Relaxed structures: TaRuSi

One point defect at a time was put into TaRuSi: Ru-on-Si antisite (next to 3 Ru and 6 Ta); Ta vacancy (next to 7 Ru and 5 Si). The perfect cell has 36 atoms. Its lattice was held, and the atoms relaxed.

TaRuSi (P21/m), relaxed in r2SCAN+D3(BJ):
{"group": "P2_1/m", "cell": {"a": 6.389, "b": 3.71, "c": 10.951, "beta": 90.85}, "sites": [["Ru", "2e", 0.0161, 0.75, 0.5935], ["Ru", "2e", 0.1491, 0.75, 0.9583], ["Ru", "2e", 0.3588, 0.25, 0.2974], ["Si", "2e", 0.2336, 0.25, 0.0854], ["Si", "2e", 0.2367, 0.75, 0.4144], ["Si", "2e", 0.2758, 0.75, 0.7519], ["Ta", "2e", 0.0149, 0.75, 0.2064], ["Ta", "2e", 0.3422, 0.25, 0.5784], ["Ta", "2e", 0.4729, 0.25, 0.8838]]}

A neutral Ru-on-Si antisite (next to 3 Ru and 6 Ta) in TaRuSi (P21/m), 36-atom cell, relaxed in r2SCAN:
36
Lattice="-6.4093 3.7313 -0.0026 6.4093 3.7313 0.0026 0.1718 3.7313 -10.9882" pbc="T T T"
Ru -0.794 4.664 -10.52
Ru -0.794 8.396 -10.52
Si 1.634 4.667 -10.041
Si 1.634 8.393 -10.041
Ta -2.895 6.53 -9.682
Ta 3.531 6.53 -9.699
Ta 0.219 6.53 -8.711
Ta 0.202 10.261 -8.697
Si -1.641 4.661 -8.26
Si -1.641 8.399 -8.26
Ru 2.424 4.704 -7.729
Ru 2.424 8.355 -7.729
Ru 0.004 4.665 -6.533
Si -4.783 6.53 -6.485
Ru 0.004 8.394 -6.533
Ta -2.108 6.53 -6.396
Si 1.597 6.53 -6.408
Ta 4.302 6.53 -6.351
Ta 2.289 4.62 -4.655
Ta -4.12 4.708 -4.658
Si -1.418 4.667 -4.562
Si 4.991 4.661 -4.559
Ru 0.2 2.798 -4.494
Ru 0.172 6.53 -4.463
Ru -2.218 2.798 -3.251
Ru -2.246 6.53 -3.257
Si 1.814 2.798 -2.74
Ru 1.821 6.53 -2.747
Ta -0.07 0.973 -2.256
Ta -0.07 4.624 -2.256
Ta 3.039 4.633 -1.266
Ta -3.37 4.696 -1.269
Si -1.505 2.798 -0.907
Si -1.469 6.53 -0.925
Ru 0.963 2.798 -0.471
Ru 0.97 6.53 -0.451

A neutral Ru-on-Si antisite (next to 3 Ru and 6 Ta) in TaRuSi (P21/m), 36-atom cell, relaxed in PBEsol:
36
Lattice="-6.3928 3.7116 -0.0014 6.3928 3.7116 0.0014 0.1734 3.7116 -10.9571" pbc="T T T"
Ru -0.789 4.637 -10.495
Ru -0.789 8.354 -10.495
Si 1.636 4.641 -10.008
Si 1.636 8.35 -10.008
Ta -2.88 6.495 -9.663
Ta 3.53 6.495 -9.683
Ta 0.229 6.495 -8.679
Ta 0.216 10.207 -8.663
Si -1.63 4.636 -8.239
Si -1.63 8.355 -8.239
Ru 2.423 4.686 -7.703
Ru 2.423 8.305 -7.703
Ru 0.014 4.638 -6.512
Si -4.757 6.495 -6.461
Ru 0.014 8.352 -6.512
Ta -2.1 6.495 -6.383
Si 1.598 6.495 -6.38
Ta 4.29 6.495 -6.339
Si -1.423 4.641 -4.553
Ta 2.283 4.597 -4.633
Si 4.97 4.638 -4.552
Ta -4.11 4.682 -4.635
Ru 0.187 2.784 -4.485
Ru 0.163 6.495 -4.451
Ru -2.243 6.495 -3.252
Ru -2.219 2.784 -3.243
Si 1.805 2.784 -2.73
Ru 1.811 6.495 -2.739
Ta -0.072 0.967 -2.259
Ta -0.072 4.6 -2.259
Ta 3.025 4.61 -1.258
Ta -3.368 4.669 -1.259
Si -1.504 2.784 -0.908
Si -1.47 6.495 -0.933
Ru 0.959 2.784 -0.463
Ru 0.964 6.495 -0.453

A neutral Ru-on-Si antisite (next to 3 Ru and 6 Ta) in TaRuSi (P21/m), 36-atom cell, relaxed in r2SCAN+D3(BJ):
36
Lattice="-6.3892 3.71 -0.0036 6.3892 3.71 0.0036 0.1696 3.71 -10.9493" pbc="T T T"
Ru -0.794 4.637 -10.483
Ru -0.794 8.348 -10.483
Si 1.63 4.64 -10.005
Si 1.63 8.345 -10.005
Ta 3.521 6.493 -9.667
Ta -2.887 6.493 -9.648
Ta 0.22 6.493 -8.676
Ta 0.204 10.203 -8.663
Si -1.636 4.634 -8.231
Si -1.636 8.351 -8.231
Ru 2.417 4.682 -7.702
Ru 2.417 8.303 -7.702
Ru 0.006 4.636 -6.511
Si -4.765 6.493 -6.463
Ru 0.006 8.349 -6.511
Ta -2.107 6.493 -6.374
Si 1.589 6.493 -6.378
Ta 4.282 6.493 -6.329
Ta 2.286 4.593 -4.638
Ta -4.103 4.682 -4.642
Ru 0.196 2.783 -4.477
Si -1.417 4.64 -4.55
Si 4.972 4.635 -4.546
Ru 0.166 6.493 -4.446
Ru -2.212 2.783 -3.241
Ru -2.242 6.493 -3.245
Si 1.807 2.783 -2.73
Ru 1.813 6.493 -2.737
Ta -0.074 0.968 -2.252
Ta -0.074 4.597 -2.252
Ta 3.03 4.606 -1.26
Ta -3.359 4.669 -1.263
Si -1.503 2.783 -0.904
Si -1.466 6.493 -0.924
Ru 0.959 2.783 -0.469
Ru 0.966 6.493 -0.449

A neutral Ta vacancy (next to 7 Ru and 5 Si) in TaRuSi (P21/m), 36-atom cell, relaxed in r2SCAN:
35
Lattice="-6.4093 3.7313 -0.0026 6.4093 3.7313 0.0026 0.1718 3.7313 -10.9882" pbc="T T T"
Ru -0.808 4.737 -10.519
Ru -0.808 8.322 -10.519
Si 1.594 4.754 -9.987
Si 1.594 8.305 -9.987
Ta -2.907 6.53 -9.788
Ta 3.51 6.53 -9.601
Ta 0.197 10.261 -8.75
Si -1.567 4.718 -8.268
Si -1.567 8.341 -8.268
Ru 2.494 4.392 -7.715
Ru 2.494 8.668 -7.715
Si 1.726 6.53 -6.791
Ru 0 4.815 -6.519
Ru 0 8.244 -6.519
Si -5.014 6.53 -6.361
Ta 4.345 6.53 -6.391
Ta -2.162 6.53 -6.259
Ta -4.152 4.541 -4.658
Ta 2.257 4.787 -4.656
Ru 0.119 2.798 -4.49
Si -1.453 4.664 -4.534
Si 4.956 4.664 -4.532
Ru 0.203 6.53 -4.424
Ru -2.289 2.798 -3.284
Ru -2.236 6.53 -3.207
Si 1.8 2.798 -2.821
Si 1.833 6.53 -2.65
Ta -0.03 0.916 -2.28
Ta -0.03 4.68 -2.28
Ta 3.038 4.573 -1.277
Ta -3.371 4.755 -1.28
Si -1.496 2.798 -1.022
Si -1.408 6.53 -0.792
Ru 0.974 2.798 -0.559
Ru 1.02 6.53 -0.371

A neutral Ta vacancy (next to 7 Ru and 5 Si) in TaRuSi (P21/m), 36-atom cell, relaxed in PBEsol:
35
Lattice="-6.3928 3.7116 -0.0014 6.3928 3.7116 0.0014 0.1734 3.7116 -10.9571" pbc="T T T"
Ru -0.797 4.728 -10.491
Ru -0.797 8.262 -10.491
Si 1.592 4.735 -9.939
Si 1.592 8.256 -9.939
Ta -2.908 6.495 -9.772
Ta 3.518 6.495 -9.575
Ta 0.197 10.207 -8.719
Si -1.547 4.715 -8.245
Si -1.547 8.276 -8.245
Ru 2.498 4.365 -7.689
Ru 2.498 8.626 -7.689
Si 1.737 6.495 -6.8
Ru 0.018 4.799 -6.496
Ru 0.018 8.191 -6.496
Ta 4.342 6.495 -6.384
Si -5.001 6.495 -6.339
Ta -2.166 6.495 -6.241
Ta -4.139 4.516 -4.645
Ta 2.254 4.763 -4.644
Ru 0.111 2.784 -4.473
Si -1.456 4.638 -4.529
Si 4.937 4.641 -4.528
Ru 0.193 6.495 -4.415
Ru -2.29 2.784 -3.28
Ru -2.226 6.495 -3.204
Si 1.8 2.784 -2.812
Si 1.818 6.495 -2.64
Ta -0.041 0.915 -2.28
Ta -0.041 4.652 -2.28
Ta 3.023 4.555 -1.257
Ta -3.37 4.724 -1.259
Si -1.504 2.784 -1.03
Si -1.411 6.495 -0.794
Ru 0.975 2.784 -0.549
Ru 1.005 6.495 -0.367

A neutral Ta vacancy (next to 7 Ru and 5 Si) in TaRuSi (P21/m), 36-atom cell, relaxed in r2SCAN+D3(BJ):
35
Lattice="-6.3892 3.71 -0.0036 6.3892 3.71 0.0036 0.1696 3.71 -10.9493" pbc="T T T"
Ru -0.803 4.722 -10.477
Ru -0.803 8.263 -10.477
Si 1.589 4.731 -9.945
Si 1.589 8.255 -9.945
Ta -2.903 6.493 -9.759
Ta 3.502 6.493 -9.564
Ta 0.194 10.203 -8.717
Si -1.559 4.7 -8.237
Si -1.559 8.285 -8.237
Ru 2.487 4.367 -7.688
Ru 2.487 8.618 -7.688
Si 1.725 6.493 -6.774
Ru 0.004 4.795 -6.498
Ru 0.004 8.19 -6.498
Ta 4.329 6.493 -6.372
Si -5.001 6.493 -6.34
Ta -2.165 6.493 -6.235
Ta -4.135 4.518 -4.644
Ta 2.254 4.757 -4.641
Ru 0.117 2.783 -4.473
Si -1.451 4.637 -4.523
Si 4.938 4.638 -4.519
Ru 0.198 6.493 -4.408
Ru -2.284 2.783 -3.275
Ru -2.229 6.493 -3.195
Si 1.794 2.783 -2.809
Si 1.824 6.493 -2.642
Ta -0.036 0.911 -2.274
Ta -0.036 4.654 -2.274
Ta 3.028 4.551 -1.268
Ta -3.361 4.724 -1.271
Si -1.496 2.783 -1.025
Si -1.406 6.493 -0.785
Ru 0.973 2.783 -0.553
Ru 1.011 6.493 -0.371
